Computed properties of Pd6ZnIn5 (C2/m)

The starting structure is a calculated one from the Alexandria database (agm006102809).

Structure relaxed by r2SCAN in our DFT code. Also run on that structure: the hybrid HSE06 (our DFT code). Relaxed separately: PBEsol (our DFT code) and the machine-learned potential MACE-MPA-0.

Computing times, on virtual CPUs of a shared AMD EPYC server
Method | k-points | One run
r2SCAN (our DFT code) | 6×6×9 | 88 s on 2 CPUs
r2SCAN (VASP) | 6×6×9 | not given
PBEsol (our DFT code) | 6×6×9 | 2.1 min on 1 CPU
r2SCAN+SOC (our DFT code) | 6×6×9 | 2.1 min on 6 CPUs
HSE06 (our DFT code) | 6×6×9 | 86 s on 16 CPUs
HISS (our DFT code) | 6×6×9 | 85 s on 16 CPUs
MACE-MPA-0 | n/a | under 1 s on 1 CPU
One run is the wall time to compute the 12-atom cell from scratch, at fixed geometry with those k-points, plus any analysis of its bands, orbitals and charges, which differs between methods.

To within 0.02 Å, the relaxed crystal has the higher symmetry Immm. In a test of crystals so near a higher symmetry, about one in twenty had stopped over 1 meV per atom short of its minimum. HSE06 tends to make a metal's bands too wide and its moments too large, so a GGA is often nearer to measurement. The density of states is a broadened average over interpolated bands, and can be 20% or more from the value at the Fermi level itself.

The crystal is monoclinic (C2/m). Its primitive cell in POSCAR format:
Pd6ZnIn5
1.0
-2.2832 3.2239 -6.8695
-2.2832 3.2239 6.8695
4.5719 0.0039 0
Zn Pd In
1 6 5
Direct
0 0 0.5
0.2405 0.2405 0.2411
0.7595 0.7595 0.7589
0.9162 0.5979 0.2569
0.0838 0.4021 0.7431
0.4021 0.0838 0.7431
0.5979 0.9162 0.2569
0.5 0.5 0
0.8321 0.1679 0
0.1679 0.8321 0
0.6676 0.3324 0.5
0.3324 0.6676 0.5

Property | r2SCAN | HSE06 | PBEsol | MACE-MPA-0
Formation energy (eV/atom) | −0.563 | n/a | −0.525 | −0.506
Volume per atom (Å³) | 16.89 | n/a | 16.58 | 17.32
Bulk modulus (GPa) | n/a | n/a | 142 | 109
Density of states within 0.4 eV of E_F (states/eV per atom) | 0.32 | 0.27 | 0.34 | n/a
Shear modulus (GPa) | n/a | n/a | 34 | 23
Debye temperature from elasticity (K) | n/a | n/a | 237 | 195
Highest phonon at Γ (cm⁻¹) | n/a | n/a | 181 | 165

It has no band gap in r2SCAN. It has none in HSE06 or HISS either.

At 0 K, PBEsol finds no imaginary vibration at the zone centre.